Relaxed structures from a DFT study of Cu on Li's site in LiTaO3 (R3c)

They can include metastable forms and reference structures, such as a clean host or a free molecule. Learned potentials proposed many of the starting structures, and made any amorphous part.

A periodic cell (CuLi15O48Ta16), relaxed in r2SCAN:
80
Lattice="5.1374 -8.8982 0 -5.1374 -8.8982 0 -5.1374 -2.9661 -9.201" pbc="T T T"
Li -2.547 -16.3 -9.161
Li -5.151 -11.858 -9.161
Li -2.566 -7.427 -9.163
Ta -5.138 -14.83 -8.475
Ta -7.715 -10.37 -8.462
Ta -2.575 -10.393 -8.463
Ta -5.128 -5.929 -8.463
O -4.131 -16.149 -7.51
O -6.783 -15.039 -7.514
O -1.644 -15.03 -7.516
O -4.494 -13.296 -7.52
O -6.709 -11.703 -7.512
O -1.601 -11.697 -7.453
O -4.225 -10.583 -7.513
O -1.918 -8.851 -7.519
O -7.049 -8.838 -7.518
O -4.131 -7.261 -7.511
O -4.472 -4.432 -7.462
O -4.189 -19.449 -7.448
Li -2.572 -13.348 -6.853
Li -5.136 -8.896 -6.867
Li 0 -8.889 -6.847
Li -2.555 -4.451 -6.846
Ta -2.564 -16.315 -6.18
Ta -5.14 -11.866 -6.182
Ta 0 -11.872 -6.196
Ta -2.569 -7.422 -6.177
O -3.563 -17.627 -5.209
O -3.21 -14.776 -5.221
O -6.143 -13.193 -5.219
O -1.002 -13.183 -5.204
O -3.501 -12.069 -5.207
O -5.784 -10.33 -5.223
O -0.633 -10.332 -5.207
O -3.569 -8.745 -5.22
O -6.054 -7.617 -5.216
O -0.917 -7.62 -5.216
O -3.205 -5.892 -5.213
O -3.496 -3.176 -5.198
Li 0.002 -14.821 -4.584
Li -2.557 -10.385 -4.587
Li 2.565 -10.383 -4.583
Li 0.003 -5.931 -4.55
Ta -2.571 -13.355 -3.887
Ta -5.138 -8.9 -3.888
Ta -0.01 -8.896 -3.887
Ta -2.566 -4.448 -3.883
O -1.651 -18.001 -2.925
O -1.565 -14.666 -2.915
O -4.21 -13.553 -2.913
O 0.922 -13.55 -2.912
O -1.913 -11.816 -2.921
O -4.133 -10.227 -2.922
O 0.999 -10.22 -2.913
O -1.645 -9.103 -2.921
O -4.485 -7.364 -2.927
O 0.644 -7.364 -2.918
O -1.564 -5.766 -2.907
O -1.922 -2.917 -2.922
Li 0.001 -11.865 -2.273
Li -2.554 -7.418 -2.258
Li 2.562 -7.401 -2.261
Li -0.012 -2.981 -2.262
Ta 0.013 -14.809 -1.594
Ta -2.549 -10.415 -1.601
Ta 2.536 -10.386 -1.593
Ta 0.002 -5.939 -1.567
O -1.032 -16.126 -0.634
O -0.645 -13.294 -0.618
O -3.562 -11.703 -0.605
O 1.564 -11.714 -0.617
O -0.915 -10.59 -0.615
O 1.927 -8.854 -0.611
O -3.146 -8.831 -0.644
O -0.996 -7.246 -0.603
O -3.496 -6.134 -0.601
O 1.646 -6.139 -0.606
O -0.631 -4.397 -0.612
O -0.935 -1.728 -0.629
Cu -5.109 -8.898 -0.53

A periodic cell (CuLi15O48Ta16, charge +2, atomic moments summing to 1.9 μB), relaxed in r2SCAN:
80
Lattice="5.1374 -8.8982 0 -5.1374 -8.8982 0 -5.1374 -2.9661 -9.201" pbc="T T T"
Li -7.669 -16.277 -9.169
Li -2.612 -16.3 -9.17
Li -5.118 -11.91 -9.174
Cu 0.005 -11.866 -8.945
Ta -5.138 -14.831 -8.475
Ta -7.616 -10.363 -8.515
Ta -2.63 -10.315 -8.508
Ta -5.164 -6.02 -8.516
O -4.25 -19.539 -7.595
O -1.5 -11.709 -7.593
O -4.514 -4.346 -7.595
O -4.126 -16.152 -7.523
O -6.787 -15.04 -7.525
O -1.649 -15.047 -7.523
O -4.492 -13.29 -7.529
O -6.69 -11.7 -7.521
O -4.191 -10.59 -7.502
O -7.074 -8.869 -7.508
O -1.925 -8.839 -7.528
O -4.142 -7.235 -7.505
Li -5.142 -17.781 -6.91
Li -2.573 -13.361 -6.914
Li -7.692 -13.346 -6.917
Li -5.134 -8.896 -6.782
Ta -2.585 -16.315 -6.164
Ta -5.128 -11.884 -6.163
Ta -2.558 -7.4 -6.163
Ta 0.001 -11.866 -6.073
O -3.597 -17.649 -5.23
O -3.214 -14.783 -5.207
O -6.135 -13.187 -5.203
O -0.981 -13.218 -5.208
O -3.468 -12.085 -5.224
O -5.76 -10.332 -5.233
O -0.677 -10.334 -5.209
O -3.576 -8.721 -5.228
O -6.07 -7.632 -5.225
O -0.923 -7.617 -5.2
O -3.207 -5.854 -5.232
O -3.476 -3.138 -5.203
Li -5.135 -14.829 -4.62
Li -2.616 -10.372 -4.57
Li -7.671 -10.342 -4.572
Li -5.117 -5.975 -4.571
Ta -2.57 -13.368 -3.872
Ta -5.139 -8.898 -3.881
Ta -0.013 -8.885 -3.871
Ta -2.55 -4.44 -3.873
O -1.654 -18.01 -2.94
O -1.568 -14.676 -2.89
O -4.217 -13.555 -2.909
O 0.937 -13.55 -2.908
O -1.926 -11.825 -2.912
O -4.12 -10.221 -2.939
O 0.997 -10.21 -2.907
O -1.648 -9.095 -2.891
O -4.492 -7.354 -2.943
O 0.648 -7.362 -2.911
O -1.559 -5.772 -2.909
O -1.911 -2.917 -2.896
Li -2.549 -16.337 -2.314
Li -5.121 -11.837 -2.317
Li -2.594 -7.41 -2.324
Li 0.003 -11.864 -2.247
Ta 0.038 -14.815 -1.601
Ta -2.568 -10.422 -1.602
Ta 2.537 -10.363 -1.602
Ta 0.004 -5.934 -1.625
O -0.925 -16.226 -0.596
O -0.624 -13.311 -0.62
O -3.591 -11.714 -0.632
O 1.573 -11.683 -0.614
O -0.941 -10.592 -0.612
O -3.314 -8.881 -0.597
O 1.933 -8.824 -0.635
O -0.995 -7.279 -0.632
O -3.47 -6.152 -0.63
O 1.663 -6.122 -0.625
O -0.663 -4.396 -0.632
O -0.898 -1.589 -0.593

A periodic cell (CuLi15O48Ta16, charge +4), relaxed in r2SCAN:
80
Lattice="5.1374 -8.8982 0 -5.1374 -8.8982 0 -5.1374 -2.9661 -9.201" pbc="T T T"
Li -5.159 -11.788 -9.171
Li -2.624 -7.466 -9.161
Li -7.63 -7.434 -9.168
Ta -5.136 -14.83 -8.452
Ta -2.558 -10.466 -8.449
Ta -7.788 -10.352 -8.444
Ta -5.078 -5.882 -8.444
Li -5.137 -8.895 -7.685
O -6.768 -15.046 -7.452
O -1.606 -15.01 -7.506
O -6.741 -11.677 -7.503
O -4.226 -10.609 -7.5
O -1.925 -8.903 -7.505
O -7.069 -8.833 -7.5
O -4.115 -7.254 -7.502
O -4.209 -19.42 -7.379
O -4.136 -16.136 -7.447
O -4.505 -13.318 -7.444
O -1.627 -11.737 -7.385
O -4.431 -4.433 -7.393
Li -2.539 -4.44 -6.853
Li -2.575 -13.375 -6.84
Li -0.023 -8.882 -6.843
Ta -2.598 -16.298 -6.215
Ta -5.137 -11.901 -6.217
Ta -0.005 -11.873 -6.237
Ta -2.539 -7.398 -6.217
O -3.51 -17.579 -5.153
O -3.2 -14.745 -5.215
O -6.173 -13.201 -5.216
O -5.903 -10.368 -5.151
O -3.49 -8.82 -5.152
O -0.902 -7.644 -5.209
O -3.195 -5.963 -5.158
O -1.015 -13.098 -5.086
O -3.574 -12.04 -5.144
O -0.555 -10.363 -5.094
O -6.028 -7.508 -5.149
O -3.568 -3.229 -5.077
Li 0.024 -14.681 -4.669
Li -2.447 -10.477 -4.688
Li 2.422 -10.434 -4.695
Li 0.003 -5.933 -4.592
Ta -5.139 -8.902 -4.249
Ta -2.625 -13.401 -3.874
Ta -0.02 -8.826 -3.878
Ta -2.496 -4.471 -3.883
Li 0.008 -11.864 -3.365
O 0.91 -13.675 -2.928
O -4.242 -13.538 -2.87
O -2.005 -11.747 -2.934
O 1.106 -10.177 -2.929
O 0.672 -7.341 -2.882
O -1.557 -5.802 -2.872
O -1.596 -14.639 -2.828
O -1.598 -9.091 -2.823
O -1.933 -2.962 -2.83
O -1.461 -17.941 -2.696
O -4.277 -10.095 -2.699
O -4.533 -7.566 -2.695
Li -2.524 -7.412 -2.222
Li 2.54 -7.378 -2.231
Li -0.021 -3.006 -2.226
Ta -0.005 -14.682 -1.555
Ta -2.441 -10.459 -1.56
Ta 2.445 -10.46 -1.563
Ta -0.001 -5.935 -1.568
Cu -5.135 -8.9 -1.491
O -0.909 -16.309 -0.638
O -3.523 -11.677 -0.558
O 1.924 -8.905 -0.565
O -3.38 -8.847 -0.647
O -1.051 -7.216 -0.556
O 1.639 -6.203 -0.556
O -3.539 -6.108 -0.553
O -0.585 -4.375 -0.563
O -0.838 -1.536 -0.638
O -0.713 -13.314 -0.502
O 1.601 -11.756 -0.51
O -0.903 -10.529 -0.498

A periodic cell (CuLi15O48Ta16, charge +1, atomic moments summing to 1 μB), relaxed in r2SCAN:
80
Lattice="5.1374 -8.8982 0 -5.1374 -8.8982 0 -5.1374 -2.9661 -9.201" pbc="T T T"
Li -7.68 -16.309 -9.166
Li -2.588 -16.307 -9.174
Li -5.129 -11.891 -9.176
Cu 0.019 -11.862 -9.051
Ta -5.14 -14.831 -8.478
Ta -7.641 -10.373 -8.516
Ta -2.618 -10.366 -8.459
Ta -5.142 -5.986 -8.495
O -4.276 -19.557 -7.649
O -4.513 -4.382 -7.556
O -4.13 -16.153 -7.522
O -6.785 -15.035 -7.522
O -1.648 -15.043 -7.531
O -4.501 -13.289 -7.526
O -6.713 -11.705 -7.513
O -4.244 -10.57 -7.512
O -7.074 -8.864 -7.517
O -1.929 -8.838 -7.528
O -4.139 -7.246 -7.508
O -1.629 -11.687 -7.446
Li -5.139 -17.804 -6.916
Li -2.59 -13.358 -6.879
Li -2.575 -4.447 -6.882
Li -5.145 -8.892 -6.813
Ta -2.574 -16.315 -6.176
Ta -5.139 -11.874 -6.168
Ta -2.557 -7.411 -6.17
Ta -0.019 -11.882 -6.129
O -3.573 -17.647 -5.232
O -3.213 -14.78 -5.221
O -6.144 -13.185 -5.209
O -0.987 -13.22 -5.204
O -3.491 -12.082 -5.213
O -5.775 -10.332 -5.221
O -0.632 -10.325 -5.226
O -3.569 -8.729 -5.223
O -6.061 -7.627 -5.227
O -0.915 -7.611 -5.211
O -3.206 -5.869 -5.226
O -3.493 -3.153 -5.215
Li -2.552 -19.264 -4.572
Li -2.576 -10.378 -4.585
Li -5.121 -5.961 -4.566
Li -0.001 -5.921 -4.59
Ta -2.568 -13.363 -3.878
Ta -5.137 -8.903 -3.88
Ta 0.004 -8.884 -3.885
Ta -2.566 -4.442 -3.874
O -1.647 -17.998 -2.926
O -1.573 -14.678 -2.9
O 0.924 -13.553 -2.913
O -4.215 -13.549 -2.914
O -1.903 -11.826 -2.938
O -4.119 -10.223 -2.931
O 1.011 -10.204 -2.907
O -1.633 -9.109 -2.932
O -4.492 -7.362 -2.931
O 0.65 -7.353 -2.917
O -1.563 -5.763 -2.912
O -1.917 -2.912 -2.903
Li 0.009 -11.864 -2.262
Li -5.125 -11.848 -2.302
Li -2.572 -7.425 -2.3
Li 2.58 -7.42 -2.262
Ta 0.013 -14.828 -1.59
Ta -2.545 -10.417 -1.608
Ta 2.548 -10.368 -1.595
Ta 0.016 -5.923 -1.602
O -3.158 -8.859 -0.656
O -0.983 -16.183 -0.606
O -0.628 -13.307 -0.617
O -3.573 -11.704 -0.624
O 1.591 -11.691 -0.606
O -0.905 -10.607 -0.633
O 1.929 -8.835 -0.617
O -0.985 -7.253 -0.619
O -3.481 -6.148 -0.629
O 1.647 -6.126 -0.613
O -0.653 -4.373 -0.641
O -0.889 -1.582 -0.604

A periodic cell (CuLi15O48Ta16, charge +3, atomic moments summing to 0.9 μB), relaxed in r2SCAN:
80
Lattice="5.1374 -8.8982 0 -5.1374 -8.8982 0 -5.1374 -2.9661 -9.201" pbc="T T T"
Li -5.138 -11.803 -9.162
Li -2.63 -7.455 -9.161
Li -7.645 -7.447 -9.164
Ta -2.54 -10.454 -8.456
Ta -7.784 -10.358 -8.451
Ta -5.111 -5.879 -8.45
Ta -5.141 -14.833 -8.448
Li -5.136 -8.891 -7.695
O -1.616 -15.019 -7.484
O -6.741 -11.67 -7.497
O -4.219 -10.613 -7.505
O -1.918 -8.903 -7.502
O -7.08 -8.831 -7.508
O -4.111 -7.26 -7.501
O -4.214 -19.424 -7.394
O -4.145 -16.141 -7.442
O -6.777 -15.045 -7.447
O -4.519 -13.314 -7.442
O -1.616 -11.741 -7.399
O -4.43 -4.439 -7.399
Li -2.591 -13.375 -6.851
Li -7.669 -13.338 -6.857
Li -0.025 -8.878 -6.841
Ta -2.595 -16.304 -6.207
Ta -5.142 -11.869 -6.202
Ta -0.001 -11.88 -6.231
Ta -2.555 -7.404 -6.214
O -3.516 -17.596 -5.156
O -3.208 -14.751 -5.207
O -6.17 -13.196 -5.216
O -3.558 -12.043 -5.157
O -3.492 -8.823 -5.153
O -0.908 -7.654 -5.204
O -6.043 -7.528 -5.151
O -3.202 -5.959 -5.15
O -1.006 -13.11 -5.093
O -5.877 -10.36 -5.124
O -0.561 -10.377 -5.094
O -3.551 -3.219 -5.099
Li -2.455 -10.464 -4.687
Li 2.454 -10.43 -4.666
Li 0.016 -14.711 -4.649
Li -0.006 -5.936 -4.608
Ta -5.119 -8.875 -4.196
Ta -2.627 -13.39 -3.878
Ta -0.012 -8.84 -3.875
Ta -2.501 -4.462 -3.885
Li 0.003 -11.844 -3.346
O 0.916 -13.603 -2.916
O -4.241 -13.538 -2.865
O -2.002 -11.752 -2.932
O 1.099 -10.181 -2.923
O 0.678 -7.35 -2.885
O -1.557 -5.796 -2.876
O -1.594 -14.633 -2.837
O -1.602 -9.092 -2.827
O -4.516 -7.461 -2.805
O -1.925 -2.952 -2.848
O -1.455 -17.941 -2.679
O -4.258 -10.082 -2.7
Li -2.552 -7.409 -2.263
Li 2.567 -7.387 -2.24
Li -0.019 -2.982 -2.228
Ta 0.016 -14.679 -1.585
Ta -2.456 -10.457 -1.568
Ta -0.003 -5.948 -1.569
Ta 2.459 -10.473 -1.546
Cu -5.13 -8.891 -1.454
O -0.907 -16.29 -0.643
O -3.532 -11.679 -0.561
O 1.93 -8.91 -0.56
O -3.376 -8.834 -0.647
O -1.041 -7.234 -0.558
O 1.644 -6.202 -0.558
O -3.53 -6.109 -0.568
O -0.887 -1.646 -0.609
O -0.715 -13.329 -0.501
O 1.591 -11.766 -0.508
O -0.919 -10.529 -0.496
O -0.586 -4.418 -0.538

A periodic cell (CuLi15O48Ta16, charge +3, atomic moments summing to 0.9 μB), relaxed in r2SCAN:
80
Lattice="5.1374 -8.8982 0 -5.1374 -8.8982 0 -5.1374 -2.9661 -9.201" pbc="T T T"
Li -7.662 -16.26 -9.166
Li -2.633 -16.296 -9.17
Li -5.112 -11.922 -9.177
Cu 0.014 -11.864 -8.913
Ta -5.137 -14.829 -8.472
Ta -7.597 -10.35 -8.504
Ta -2.642 -10.277 -8.546
Ta -5.186 -6.047 -8.533
O -1.423 -11.72 -7.673
O -4.239 -19.535 -7.569
O -4.516 -4.317 -7.621
O -4.124 -16.15 -7.52
O -1.652 -15.05 -7.517
O -6.785 -15.043 -7.521
O -4.491 -13.29 -7.529
O -6.68 -11.695 -7.52
O -4.154 -10.6 -7.498
O -7.066 -8.868 -7.499
O -1.924 -8.838 -7.529
O -4.144 -7.219 -7.504
Li -5.147 -17.769 -6.913
Li -2.57 -13.368 -6.932
Li -7.673 -13.344 -6.932
Li -5.123 -8.896 -6.766
Ta -2.593 -16.316 -6.155
Ta -5.117 -11.887 -6.157
Ta -2.559 -7.393 -6.158
Ta 0.021 -11.864 -6.037
O -3.611 -17.649 -5.225
O -3.216 -14.784 -5.196
O -6.13 -13.187 -5.196
O -0.971 -13.221 -5.21
O -3.454 -12.09 -5.225
O -5.751 -10.333 -5.235
O -0.696 -10.342 -5.205
O -3.581 -8.713 -5.231
O -6.078 -7.635 -5.22
O -0.93 -7.619 -5.189
O -3.208 -5.839 -5.236
O -3.462 -3.124 -5.192
Li -5.138 -14.832 -4.641
Li -2.633 -10.368 -4.576
Li -7.66 -10.328 -4.571
Li -5.113 -5.984 -4.578
Ta -2.572 -13.38 -3.875
Ta -5.138 -8.894 -3.882
Ta -0.027 -8.889 -3.864
Ta -2.542 -4.437 -3.871
O -1.654 -18.017 -2.941
O -1.569 -14.678 -2.88
O -4.218 -13.558 -2.904
O 0.941 -13.548 -2.9
O -1.928 -11.828 -2.902
O -4.118 -10.222 -2.941
O 0.99 -10.211 -2.904
O -1.66 -9.089 -2.868
O 0.646 -7.366 -2.905
O -4.495 -7.348 -2.946
O -1.559 -5.778 -2.91
O -1.91 -2.919 -2.889
Li -2.549 -16.347 -2.345
Li -5.122 -11.835 -2.342
Li -2.606 -7.404 -2.342
Li 0.003 -11.863 -2.237
Ta 0.054 -14.804 -1.609
Ta -2.574 -10.455 -1.619
Ta 2.53 -10.358 -1.605
Ta -0.013 -5.944 -1.647
O -0.895 -16.253 -0.581
O -0.62 -13.317 -0.616
O -3.605 -11.719 -0.636
O 1.566 -11.675 -0.612
O -0.965 -10.589 -0.601
O -3.404 -8.891 -0.561
O 1.939 -8.813 -0.641
O -1.005 -7.294 -0.637
O -3.466 -6.161 -0.625
O 1.665 -6.108 -0.633
O -0.678 -4.406 -0.631
O -0.9 -1.588 -0.584

A periodic cell (CuLi37O114Ta38), relaxed in r2SCAN:
190
Lattice="7.706 10.3812 4.6005 12.8434 -1.483 -4.6005 -5.1374 11.8642 -4.6005" pbc="T T T"
O 8.365 8.914 -7.466
O 6.101 10.545 -7.462
O 8.649 11.689 -7.463
Li 5.134 8.893 -6.853
Li 10.282 8.896 -6.85
Li 7.704 13.35 -6.851
Ta 10.277 5.927 -6.172
Ta 2.564 10.379 -6.173
Ta 7.706 10.379 -6.192
Ta 10.277 14.833 -6.172
O 12.201 3.022 -5.223
O 9.274 4.604 -5.217
O 6.788 5.726 -5.22
O 11.926 5.725 -5.217
O 4.495 7.462 -5.219
O 9.637 7.458 -5.212
O 1.567 9.054 -5.216
O 6.702 9.062 -5.204
O 11.842 9.058 -5.218
O -0.913 10.168 -5.223
O 4.209 10.173 -5.211
O 9.351 10.169 -5.204
O 1.922 11.914 -5.218
O 7.069 11.913 -5.205
O 12.199 11.915 -5.221
O 4.136 13.503 -5.219
O 9.276 13.513 -5.21
O 6.785 14.623 -5.219
O 11.927 14.626 -5.217
O 9.63 16.364 -5.218
O 11.835 17.951 -5.222
Li 10.275 2.959 -4.563
Li 2.572 7.413 -4.562
Li 7.708 7.417 -4.562
Li 12.842 7.414 -4.563
Li -0.004 11.865 -4.563
Li 5.141 11.86 -4.562
Li 10.272 11.861 -4.563
Li 7.707 16.309 -4.563
Li 12.851 16.314 -4.563
Ta 10.267 -0.016 -3.86
Ta 7.705 4.446 -3.875
Ta 12.845 4.451 -3.875
Ta 0 8.893 -3.875
Ta 5.142 8.897 -3.875
Ta 10.27 8.902 -3.875
Ta 2.566 13.347 -3.875
Ta 7.702 13.341 -3.875
Ta 12.844 13.347 -3.875
Ta -2.579 13.36 -3.858
Ta 10.27 17.796 -3.875
Ta 15.426 17.797 -3.86
O 8.614 -0.202 -2.919
O 5.779 1.532 -2.918
O 10.92 1.529 -2.92
O 3.57 3.126 -2.917
O 8.709 3.124 -2.917
O 13.847 3.126 -2.915
O 6.058 4.244 -2.92
O 11.196 4.24 -2.921
O 3.215 5.981 -2.921
O 8.351 5.981 -2.92
O 13.488 5.984 -2.921
O 1.005 7.573 -2.918
O 6.141 7.572 -2.913
O 11.278 7.576 -2.915
O -1.648 8.69 -2.918
O 3.49 8.689 -2.918
O 8.627 8.689 -2.914
O 13.763 8.692 -2.922
O 0.642 10.43 -2.921
O 5.78 10.431 -2.915
O 10.921 10.433 -2.916
O 16.056 10.429 -2.921
O -1.57 12.024 -2.916
O 3.57 12.023 -2.917
O 8.71 12.025 -2.912
O 13.844 12.024 -2.917
O 0.919 13.141 -2.919
O 6.055 13.14 -2.915
O 11.195 13.141 -2.919
O 16.334 13.138 -2.917
O -1.911 14.889 -2.919
O 3.214 14.878 -2.92
O 8.348 14.88 -2.918
O 13.489 14.881 -2.919
O 1.004 16.476 -2.915
O 6.139 16.471 -2.919
O 11.278 16.475 -2.918
O 16.416 16.46 -2.916
O 3.491 17.589 -2.92
O 8.624 17.588 -2.92
O 13.767 17.591 -2.919
O 10.918 19.329 -2.918
Li 7.701 1.484 -2.26
Li -0.001 5.938 -2.263
Li 5.137 5.93 -2.262
Li 10.275 5.93 -2.267
Li 15.403 5.926 -2.263
Li 2.567 10.378 -2.267
Li 7.705 10.379 -2.267
Li 12.843 10.379 -2.263
Li 0.005 14.831 -2.26
Li 5.136 14.828 -2.262
Li 10.273 14.829 -2.266
Li 15.411 14.823 -2.261
Li 7.714 19.272 -2.262
Ta 0.014 2.993 -1.596
Ta 5.137 2.964 -1.572
Ta 10.276 2.96 -1.579
Ta 2.571 7.416 -1.577
Ta 7.706 7.409 -1.576
Ta 12.84 7.414 -1.577
Ta 17.947 7.411 -1.596
Ta -0.004 11.864 -1.579
Ta 5.135 11.864 -1.576
Ta 10.278 11.864 -1.576
Ta 15.413 11.862 -1.572
Ta 2.569 16.312 -1.572
Ta 7.707 16.308 -1.577
Ta 12.847 16.314 -1.578
Ta 5.156 20.732 -1.598
O 1.984 0.064 -0.643
O 4.14 1.655 -0.607
O 1.645 2.765 -0.611
O 6.79 2.761 -0.618
O 4.494 4.503 -0.621
O 9.631 4.497 -0.621
O 1.568 6.092 -0.618
O 6.705 6.089 -0.616
O 11.841 6.087 -0.62
O 4.217 7.209 -0.62
O 9.356 7.205 -0.618
O 14.49 7.208 -0.619
O 1.923 8.95 -0.622
O 7.065 8.948 -0.622
O 12.201 8.947 -0.621
O 17.335 8.942 -0.613
O 4.133 10.541 -0.617
O 9.272 10.54 -0.62
O 14.408 10.537 -0.619
O 19.51 10.578 -0.64
O 1.648 11.659 -0.62
O 6.786 11.656 -0.62
O 11.926 11.658 -0.618
O 17.05 11.653 -0.611
O 4.493 13.397 -0.618
O 9.634 13.398 -0.619
O 14.767 13.397 -0.619
O 1.568 14.986 -0.617
O 6.704 14.988 -0.619
O 11.844 14.989 -0.619
O 4.221 16.105 -0.62
O 9.358 16.106 -0.62
O 1.936 17.839 -0.613
O 7.064 17.843 -0.62
O 4.142 19.439 -0.611
O 1.63 20.506 -0.638
Li 7.707 4.447 0.04
Li 2.572 4.452 0.04
Li 5.137 8.897 0.029
Li 10.277 8.895 0.027
Li 15.408 8.895 0.041
Li 2.569 13.346 0.039
Li 7.708 13.346 0.029
Li 12.845 13.345 0.04
Li 5.141 17.791 0.041
Ta 5.134 5.929 0.722
Ta 10.271 5.92 0.716
Ta 2.56 10.388 0.716
Ta 7.705 10.38 0.713
Ta 12.845 10.379 0.722
Ta 5.136 14.832 0.722
Ta 10.284 14.83 0.718
O 3.488 5.728 1.682
O 5.776 7.467 1.672
O 10.929 7.46 1.676
O 3.562 9.052 1.679
O 8.71 9.052 1.673
O 13.844 9.055 1.684
O 6.052 10.175 1.671
O 11.196 10.166 1.67
O 8.356 11.917 1.672
O 6.145 13.51 1.675
O 8.626 14.632 1.678
O 5.784 16.362 1.681
Li 7.693 7.4 2.334
Li 5.131 11.877 2.336
Li 10.289 11.855 2.34
Cu 7.72 10.38 4.068

A periodic cell (CuLi37O114Ta38, charge +2, atomic moments summing to 1.9 μB), relaxed in r2SCAN:
190
Lattice="7.706 10.3812 4.6005 12.8434 -1.483 -4.6005 -5.1374 11.8642 -4.6005" pbc="T T T"
Cu 7.708 10.381 -8.964
O 8.337 9.001 -7.623
O 6.197 10.527 -7.622
O 8.588 11.616 -7.624
Li 5.135 8.883 -6.9
Li 10.286 8.901 -6.902
Li 7.697 13.356 -6.899
Ta 10.292 5.936 -6.178
Ta 2.567 10.363 -6.177
Ta 10.263 14.84 -6.177
Ta 7.708 10.38 -6.108
O 9.626 7.48 -5.25
O 12.203 2.994 -5.227
O 9.272 4.618 -5.23
O 6.786 5.719 -5.233
O 11.926 5.724 -5.225
O 4.497 7.465 -5.236
O 6.718 9.038 -5.242
O 1.566 9.057 -5.224
O 11.84 9.059 -5.234
O -0.939 10.183 -5.226
O 4.236 10.172 -5.25
O 9.366 10.196 -5.244
O 1.936 11.91 -5.232
O 7.04 11.911 -5.244
O 12.207 11.915 -5.234
O 4.131 13.51 -5.232
O 9.263 13.493 -5.249
O 6.787 14.62 -5.236
O 11.917 14.617 -5.231
O 9.633 16.363 -5.226
O 11.859 17.968 -5.225
Li 10.281 2.988 -4.582
Li 2.568 7.41 -4.573
Li 7.712 7.398 -4.566
Li 12.85 7.413 -4.573
Li 0.019 11.847 -4.582
Li 5.123 11.867 -4.565
Li 10.289 11.874 -4.566
Li 7.706 16.316 -4.573
Li 12.823 16.304 -4.582
Ta 10.212 0.06 -3.932
Ta 7.717 4.449 -3.892
Ta 12.847 4.444 -3.879
Ta -0.005 8.896 -3.879
Ta 5.119 8.891 -3.878
Ta 10.29 8.884 -3.878
Ta 2.564 13.336 -3.892
Ta -2.483 13.37 -3.933
Ta 7.71 13.366 -3.877
Ta 12.838 13.355 -3.892
Ta 15.391 17.709 -3.933
Ta 10.276 17.8 -3.879
O 8.647 -0.204 -2.926
O 5.781 1.531 -2.933
O 10.925 1.526 -2.942
O 3.573 3.129 -2.934
O 8.712 3.119 -2.936
O 13.853 3.117 -2.933
O 6.056 4.239 -2.928
O 11.195 4.235 -2.934
O 3.211 5.984 -2.932
O 8.35 5.977 -2.933
O 13.489 5.973 -2.926
O 0.996 7.578 -2.923
O 6.14 7.578 -2.935
O 11.281 7.567 -2.93
O -1.658 8.691 -2.935
O 3.482 8.693 -2.932
O 8.63 8.689 -2.942
O 13.764 8.688 -2.931
O 0.64 10.433 -2.935
O 5.779 10.429 -2.943
O 10.918 10.427 -2.938
O 16.055 10.428 -2.935
O -1.571 12.023 -2.94
O 3.57 12.027 -2.931
O 8.71 12.027 -2.941
O 13.851 12.023 -2.927
O 0.915 13.141 -2.938
O 6.062 13.14 -2.937
O 11.2 13.141 -2.933
O 16.335 13.139 -2.932
O -1.93 14.861 -2.927
O 3.213 14.882 -2.929
O 8.357 14.885 -2.932
O 13.493 14.884 -2.938
O 1.005 16.475 -2.931
O 6.145 16.473 -2.93
O 11.284 16.476 -2.933
O 16.404 16.488 -2.925
O 3.492 17.588 -2.935
O 8.634 17.594 -2.925
O 13.767 17.595 -2.941
O 10.925 19.337 -2.935
Li 7.7 1.484 -2.265
Li -0.003 5.933 -2.276
Li 5.136 5.937 -2.274
Li 10.275 5.927 -2.277
Li 15.412 5.926 -2.276
Li 2.566 10.381 -2.276
Li 7.706 10.379 -2.28
Li 12.839 10.375 -2.273
Li 0.006 14.833 -2.265
Li 5.144 14.826 -2.274
Li 10.278 14.83 -2.277
Li 15.413 14.821 -2.265
Li 7.71 19.28 -2.276
Ta 0.031 2.985 -1.617
Ta 5.153 2.986 -1.614
Ta 10.276 2.964 -1.586
Ta 2.564 7.407 -1.582
Ta 7.708 7.415 -1.59
Ta 12.854 7.412 -1.581
Ta 17.949 7.429 -1.617
Ta 0.002 11.863 -1.586
Ta 5.14 11.861 -1.59
Ta 10.274 11.862 -1.59
Ta 15.388 11.864 -1.613
Ta 2.581 16.289 -1.613
Ta 7.704 16.32 -1.581
Ta 12.845 16.312 -1.587
Ta 5.141 20.725 -1.617
O 4.122 1.608 -0.658
O 17.098 11.662 -0.658
O 1.904 17.873 -0.659
O 1.812 0.02 -0.619
O 1.664 2.755 -0.646
O 6.775 2.754 -0.63
O 4.494 4.486 -0.623
O 9.629 4.495 -0.632
O 1.559 6.087 -0.631
O 6.698 6.096 -0.631
O 11.843 6.091 -0.629
O 4.212 7.206 -0.623
O 9.355 7.204 -0.632
O 14.501 7.203 -0.632
O 1.927 8.946 -0.631
O 7.065 8.948 -0.64
O 12.206 8.942 -0.624
O 17.335 8.962 -0.647
O 4.133 10.543 -0.631
O 9.272 10.541 -0.638
O 14.422 10.545 -0.621
O 19.628 10.455 -0.62
O 11.923 11.649 -0.632
O 1.649 11.661 -0.631
O 6.787 11.656 -0.64
O 4.503 13.399 -0.633
O 9.637 13.397 -0.633
O 14.78 13.388 -0.63
O 1.569 15.002 -0.629
O 6.706 14.996 -0.622
O 11.846 14.988 -0.63
O 4.209 16.113 -0.623
O 9.355 16.107 -0.63
O 7.065 17.854 -0.633
O 4.125 19.427 -0.645
O 1.683 20.667 -0.62
Li 7.699 4.449 0.015
Li 2.567 4.459 0.025
Li 5.142 8.899 0.009
Li 10.273 8.897 0.009
Li 15.405 8.889 0.025
Li 7.709 13.342 0.009
Li 12.847 13.338 0.015
Li 2.576 13.352 0.015
Li 5.15 17.791 0.025
Ta 5.139 5.934 0.715
Ta 10.274 5.918 0.7
Ta 2.558 10.388 0.7
Ta 7.706 10.38 0.701
Ta 12.841 10.379 0.715
Ta 5.139 14.827 0.715
Ta 10.287 14.835 0.699
O 3.491 5.714 1.674
O 5.787 7.466 1.685
O 10.917 7.461 1.673
O 3.572 9.062 1.675
O 8.713 9.053 1.653
O 13.856 9.064 1.676
O 6.054 10.174 1.652
O 11.192 10.177 1.686
O 8.354 11.917 1.651
O 6.142 13.502 1.687
O 8.631 14.621 1.673
O 5.773 16.367 1.673
Li 7.723 7.422 2.265
Li 5.138 11.844 2.266
Li 10.26 11.875 2.26
